Relaxed structures: GeSi2

One point defect at a time was put into GeSi2: Si vacancy (site 3 of 8); Si vacancy (site 8 of 8); Ge interstitial. The perfect cell has 36 atoms. Its lattice was held, and the atoms relaxed.

A neutral Si vacancy (site 3 of 8) in GeSi2 (Cm), 36-atom cell, spin-polarized, relaxed in PBEsol (GPAW):
35
Lattice="2.5637 0 -8.9327 -7.2409 -5.8348 0 -7.2409 5.8348 0" pbc="T T T"
Si -8.398 -0.036 -8.275
Si -1.157 1.981 -8.275
Si -1.129 -1.945 -8.218
Si -4.532 -3.887 -7.785
Si -4.532 -0.003 -7.785
Si -4.506 3.89 -7.847
Ge -3.287 -1.945 -7.127
Ge -10.534 -0.001 -7.121
Ge -3.293 1.946 -7.121
Si -6.626 -3.874 -6.696
Si -6.626 -0.016 -6.696
Si -6.604 3.89 -6.687
Ge -6.82 -1.945 -5.294
Ge 0.457 -0.011 -5.262
Ge -6.784 1.956 -5.262
Si -2.996 -1.945 -4.744
Si -10.288 -0.009 -4.712
Si -3.047 1.953 -4.712
Ge -8.983 -1.945 -4.137
Ge -1.746 0.007 -4.135
Ge -8.987 1.938 -4.135
Si -5.08 -1.945 -3.643
Si -12.338 -0.107 -3.519
Si -5.097 2.052 -3.519
Si -5.289 -3.912 -2.301
Si -5.289 0.022 -2.301
Si -8.666 -1.945 -1.753
Si -1.299 -0.034 -1.777
Si -8.54 1.979 -1.777
Si -7.224 3.89 -1.272
Si -7.4 -3.88 -1.186
Si -7.4 -0.01 -1.186
Ge -10.958 -1.945 -0.874
Ge -3.496 -0.01 -0.676
Ge -10.737 1.955 -0.676

A neutral Ge interstitial in GeSi2 (Cm), 36-atom cell, relaxed in PBEsol (GPAW):
37
Lattice="2.5637 0 -8.9327 -7.2409 -5.8348 0 -7.2409 5.8348 0" pbc="T T T"
Si -1.117 -1.973 -8.222
Si -8.358 0.028 -8.222
Si -1.142 1.945 -8.186
Si -4.52 -3.89 -7.783
Si -4.511 -0.008 -7.789
Si -4.511 3.898 -7.789
Ge -3.271 -1.951 -7.139
Ge -10.512 0.006 -7.139
Ge -3.293 1.945 -6.993
Si -6.591 -3.89 -6.669
Si -6.605 -0.002 -6.687
Si -6.605 3.892 -6.687
Ge -6.83 -1.949 -5.308
Ge 0.411 0.004 -5.308
Ge -6.78 1.945 -5.31
Si -2.985 -1.966 -4.758
Si -10.225 0.021 -4.758
Si -3.008 1.945 -4.597
Ge -8.949 1.945 -4.162
Ge -8.995 -1.929 -4.134
Ge -1.754 -0.016 -4.134
Si -5.078 -2.033 -3.688
Si -12.319 0.088 -3.688
Si -5.128 1.945 -3.567
Si -5.318 -0.104 -2.358
Si -5.318 3.994 -2.358
Si -5.297 -3.89 -2.291
Si -8.644 -2.004 -1.781
Si -1.403 0.059 -1.781
Si -8.563 1.945 -1.803
Si -7.39 -3.89 -1.176
Si -7.432 -0.068 -1.204
Si -7.432 3.958 -1.204
Ge -5.801 1.945 -0.817
Ge -10.787 -1.922 -0.67
Ge -3.546 -0.023 -0.67
Ge -10.725 1.945 -0.702
